Ni6CuAg3InSn (P3m1)

Ni6CuAg3InSn was built from Ni6AuAg3In2 (P3m1; itself made from NiIn by substitution) by replacing 50% of the In by Sn in an ordered pattern, then replacing Au by Cu.

The geometry is from PBEsol (our DFT code, 420 eV cutoff) under symmetry constraints. Values from the hybrid HSE06 (our DFT code) and the machine-learned potential PET-OMat-S follow a separate relaxation.

Computing times, on virtual CPUs of a shared AMD EPYC server
Method | k-points | One run
PBEsol (our DFT code) | 7×7×4 | 66 s on 1 CPU
r2SCAN-L (VASP) | 7×7×4 | not given
r2SCAN (our DFT code) | 7×7×4 | 53 s on 1 CPU
HSE12 (our DFT code) | 7×7×4 | 55 s on 16 CPUs
HSE06 (our DFT code) | 7×7×4 | 64 s on 12 CPUs
PET-OMat-S | n/a | under 1 s on 1 CPU
One run is the wall time to compute the 12-atom cell from scratch, at fixed geometry with those k-points, plus any analysis of its bands, orbitals and charges, which differs between methods.

The properties listed below are for a state with no moment on Ni. HSE06 tends to make a metal's bands too wide and its moments too large, so a GGA is often nearer to measurement. The density of states is a broadened average over interpolated bands, and can be 20% or more from the value at the Fermi level itself.

Trigonal, P3m1 (No. 156), with a = 4.921 Å, c = 8.681 Å
Ni 3d (0.1691, 0.3382, 0.997), 3d (0.1695, 0.3389, 0.515)
Ag 1b (1/3, 2/3, 0.259), 1a (0, 0, 0.259), 1c (2/3, 1/3, 0.402)
Sn 1c (2/3, 1/3, 0.035)
In 1a (0, 0, 0.755)
Cu 1b (1/3, 2/3, 0.754)

Property | Method and value
Formation energy (eV/atom) | PBEsol gives 0.106, HSE06 gives 0.156, PET-OMat-S gives 0.094
Volume per atom (Å³) | PBEsol gives 15.17, HSE06 gives 15.65, PET-OMat-S gives 15.86
Bulk modulus (GPa) | PET-OMat-S gives 111
Density of states within 0.4 eV of E_F (states/eV per atom) | PBEsol gives 0.98, HSE06 gives 0.40
Shear modulus (GPa) | PET-OMat-S gives 38
Debye temperature from elasticity (K) | PET-OMat-S gives 281

It has no band gap in PBEsol, and the states at the Fermi level are mainly Ni d. It has none in HSE12 or HSE06 either.

At 0 K, r2SCAN in our DFT code finds no imaginary vibration at the zone centre. In PBEsol it is unstable against its elements.